Relaxed structures: SnGe

The amount of Si in SnGe was varied, by putting it in place of one Ge atom (site 3 of 3) in cells of 48 and 12 atoms. In each cell the atoms and the lattice relaxed.

SnGe (P-6m2), relaxed in PBEsol+D3(BJ) (GPAW):
{"group": "P-6m2", "cell": {"a": 4.267, "c": 21.075}, "sites": [["Ge", "2g", 0, 0, 0.1084], ["Ge", "2g", 0, 0, 0.2249], ["Ge", "2h", "1/3", "2/3", 0.3916], ["Sn", "2g", 0, 0, 0.4335], ["Sn", "2h", "1/3", "2/3", 0.0663], ["Sn", "2h", "1/3", "2/3", 0.2669]]}

SnGe (P-6m2), relaxed in MS2 (VASP):
{"group": "P-6m2", "cell": {"a": 4.317, "c": 21.319}, "sites": [["Ge", "2g", 0, 0, 0.1086], ["Ge", "2g", 0, 0, 0.2248], ["Ge", "2h", "1/3", "2/3", 0.3915], ["Sn", "2g", 0, 0, 0.4334], ["Sn", "2h", "1/3", "2/3", 0.0664], ["Sn", "2h", "1/3", "2/3", 0.2668]]}

SnGe (P-6m2), relaxed in optB88-vdW (CP2K):
{"group": "P-6m2", "cell": {"a": 4.419, "c": 21.764}, "sites": [["Ge", "2g", 0, 0, 0.1085], ["Ge", "2g", 0, 0, 0.225], ["Ge", "2h", "1/3", "2/3", 0.3914], ["Sn", "2g", 0, 0, 0.4333], ["Sn", "2h", "1/3", "2/3", 0.0666], ["Sn", "2h", "1/3", "2/3", 0.2662]]}

Si substituting for Ge (site 3 of 3) in SnGe (P-6m2), 4.17% Si, relaxed in r2SCAN (our DFT code):
{"group": "P3m1", "cell": {"a": 8.64, "c": 21.37}, "sites": [["Ge", "1a", 0, 0, 0.6089], ["Ge", "1b", "1/3", "2/3", 0.1089], ["Ge", "1b", "1/3", "2/3", 0.2247], ["Ge", "1b", "1/3", "2/3", 0.7752], ["Ge", "1b", "1/3", "2/3", 0.8912], ["Ge", "3d", 0.3327, 0.1663, 0.225], ["Ge", "3d", 0.3329, 0.1664, 0.1091], ["Ge", "3d", 0.3335, 0.1668, 0.8912], ["Ge", "3d", 0.3335, 0.1668, 0.7754], ["Ge", "3d", 0.5001, 0.0001, 0.3913], ["Ge", "3d", 0.5001, 0.0002, 0.6083], ["Si", "1a", 0, 0, 0.3914], ["Sn", "1a", 0, 0, 0.0665], ["Sn", "1a", 0, 0, 0.2684], ["Sn", "1a", 0, 0, 0.7334], ["Sn", "1a", 0, 0, 0.9334], ["Sn", "1b", "1/3", "2/3", 0.4331], ["Sn", "1b", "1/3", "2/3", 0.5665], ["Sn", "3d", 0.3301, 0.165, 0.4327], ["Sn", "3d", 0.3327, 0.1663, 0.5663], ["Sn", "3d", 0.5, 0, 0.2668], ["Sn", "3d", 0.5, 0, 0.9336], ["Sn", "3d", 0.5, 0.0001, 0.7329], ["Sn", "3d", 0.5001, 0.0001, 0.0668]]}

Si substituting for Ge (site 3 of 3) in SnGe (P-6m2), 4.17% Si, relaxed in PBEsol (our DFT code):
{"group": "P3m1", "cell": {"a": 8.638, "c": 21.223}, "sites": [["Ge", "1a", 0, 0, 0.6087], ["Ge", "1b", "1/3", "2/3", 0.1086], ["Ge", "1b", "1/3", "2/3", 0.2252], ["Ge", "1b", "1/3", "2/3", 0.7748], ["Ge", "1b", "1/3", "2/3", 0.8915], ["Ge", "3d", 0.3325, 0.1663, 0.2255], ["Ge", "3d", 0.3328, 0.1664, 0.1088], ["Ge", "3d", 0.3336, 0.1668, 0.8915], ["Ge", "3d", 0.3336, 0.1668, 0.7749], ["Ge", "3d", 0.5001, 0.0001, 0.3915], ["Ge", "3d", 0.5001, 0.0002, 0.6081], ["Si", "1a", 0, 0, 0.3918], ["Sn", "1a", 0, 0, 0.0666], ["Sn", "1a", 0, 0, 0.2682], ["Sn", "1a", 0, 0, 0.7339], ["Sn", "1a", 0, 0, 0.933], ["Sn", "1b", "1/3", "2/3", 0.4329], ["Sn", "1b", "1/3", "2/3", 0.5666], ["Sn", "3d", 0, 0.5, 0.9334], ["Sn", "3d", 0.3299, 0.165, 0.4325], ["Sn", "3d", 0.3327, 0.1664, 0.5665], ["Sn", "3d", 0.5, 0.0001, 0.7334], ["Sn", "3d", 0.5, 0.0001, 0.2663], ["Sn", "3d", 0.5001, 0.0002, 0.0671]]}

Si substituting for Ge (site 3 of 3) in SnGe (P-6m2), 4.17% Si, relaxed in optB88-vdW (CP2K):
{"group": "P3m1", "cell": {"a": 8.812, "c": 21.781}, "sites": [["Ge", "1a", 0, 0, 0.6089], ["Ge", "1b", "1/3", "2/3", 0.1088], ["Ge", "1b", "1/3", "2/3", 0.2248], ["Ge", "1b", "1/3", "2/3", 0.7751], ["Ge", "1b", "1/3", "2/3", 0.8913], ["Ge", "3d", 0.3324, 0.1662, 0.2253], ["Ge", "3d", 0.3327, 0.1664, 0.1091], ["Ge", "3d", 0.3336, 0.1668, 0.7752], ["Ge", "3d", 0.3336, 0.1668, 0.8914], ["Ge", "3d", 0.5, 0.0001, 0.3914], ["Ge", "3d", 0.5001, 0.0003, 0.6081], ["Si", "1a", 0, 0, 0.3915], ["Sn", "1a", 0, 0, 0.0664], ["Sn", "1a", 0, 0, 0.2688], ["Sn", "1a", 0, 0, 0.7336], ["Sn", "1a", 0, 0, 0.9334], ["Sn", "1b", "1/3", "2/3", 0.4332], ["Sn", "1b", "1/3", "2/3", 0.5662], ["Sn", "3d", 0.329, 0.1645, 0.4327], ["Sn", "3d", 0.3325, 0.1663, 0.566], ["Sn", "3d", 0.5, 0, 0.2666], ["Sn", "3d", 0.5, 0, 0.9338], ["Sn", "3d", 0.5001, 0.0001, 0.733], ["Sn", "3d", 0.5001, 0.0002, 0.0668]]}

Si substituting for Ge (site 3 of 3) in SnGe (P-6m2), 16.7% Si, relaxed in r2SCAN (our DFT code):
12
Lattice="2.1549 -3.7323 0 2.1549 3.7323 0 0 0 21.3224" pbc="T T T"
Sn 2.155 -1.244 1.435
Ge 2.155 1.244 2.342
Ge 2.155 1.244 4.815
Sn 2.155 -1.244 5.726
Si 2.155 -1.244 8.347
Sn 2.155 1.244 9.2
Sn 2.155 1.244 12.053
Ge 2.155 -1.244 12.957
Sn 2.155 -1.244 15.618
Ge 2.155 1.244 16.527
Ge 2.155 1.244 19.001
Sn 2.155 -1.244 19.912

Si substituting for Ge (site 3 of 3) in SnGe (P-6m2), 16.7% Si, relaxed in PBEsol (our DFT code):
12
Lattice="2.1519 -3.7272 0 2.1519 3.7272 0 0 0 21.21" pbc="T T T"
Sn 2.152 -1.242 1.428
Ge 2.152 1.242 2.326
Ge 2.152 1.242 4.8
Sn 2.152 -1.242 5.695
Si 2.152 -1.242 8.308
Sn 2.152 1.242 9.146
Sn 2.152 1.242 11.987
Ge 2.152 -1.242 12.882
Sn 2.152 -1.242 15.54
Ge 2.152 1.242 16.434
Ge 2.152 1.242 18.907
Sn 2.152 -1.242 19.805

Si substituting for Ge (site 3 of 3) in SnGe (P-6m2), 16.7% Si, relaxed in PBEsol+D3(BJ) (GPAW):
12
Lattice="2.1267 -3.6835 0 2.1267 3.6835 0 0 0 21.0165" pbc="T T T"
Sn 2.127 -1.228 1.411
Ge 2.127 1.228 2.302
Ge 2.127 1.228 4.754
Sn 2.127 -1.228 5.649
Si 2.127 -1.228 8.235
Sn 2.127 1.228 9.071
Sn 2.127 1.228 11.873
Ge 2.127 -1.228 12.763
Sn 2.127 -1.228 15.388
Ge 2.127 1.228 16.283
Ge 2.127 1.228 18.737
Sn 2.127 -1.228 19.633

Si substituting for Ge (site 3 of 3) in SnGe (P-6m2), 16.7% Si, relaxed in MS2 (VASP):
12
Lattice="2.1523 -3.7279 0 2.1523 3.7279 0 0 0 21.2557" pbc="T T T"
Sn 2.152 -1.243 1.429
Ge 2.152 1.243 2.327
Ge 2.152 1.243 4.803
Sn 2.152 -1.243 5.704
Si 2.152 -1.243 8.324
Sn 2.152 1.243 9.177
Sn 2.152 1.243 12.015
Ge 2.152 -1.243 12.914
Sn 2.152 -1.243 15.569
Ge 2.152 1.243 16.471
Ge 2.152 1.243 18.949
Sn 2.152 -1.243 19.853

Si substituting for Ge (site 3 of 3) in SnGe (P-6m2), 16.7% Si, relaxed in HSE06 (our DFT code):
12
Lattice="2.1383 -3.7037 0 2.1383 3.7037 0 0 0 21.2471" pbc="T T T"
Sn 2.138 -1.235 1.43
Ge 2.138 1.235 2.33
Ge 2.138 1.235 4.814
Sn 2.138 -1.235 5.713
Si 2.138 -1.235 8.325
Sn 2.138 1.235 9.17
Sn 2.138 1.235 12.006
Ge 2.138 -1.235 12.901
Sn 2.138 -1.235 15.559
Ge 2.138 1.235 16.453
Ge 2.138 1.235 18.941
Sn 2.138 -1.235 19.84

Si substituting for Ge (site 3 of 3) in SnGe (P-6m2), 16.7% Si, relaxed in optB88-vdW (CP2K):
12
Lattice="2.1951 -3.8021 0 2.1951 3.8021 0 0 0 21.734" pbc="T T T"
Sn 2.195 -1.267 1.463
Ge 2.195 1.267 2.391
Ge 2.195 1.267 4.917
Sn 2.195 -1.267 5.846
Si 2.195 -1.267 8.507
Sn 2.195 1.267 9.37
Sn 2.195 1.267 12.273
Ge 2.195 -1.267 13.2
Sn 2.195 -1.267 15.919
Ge 2.195 1.267 16.843
Ge 2.195 1.267 19.372
Sn 2.195 -1.267 20.302
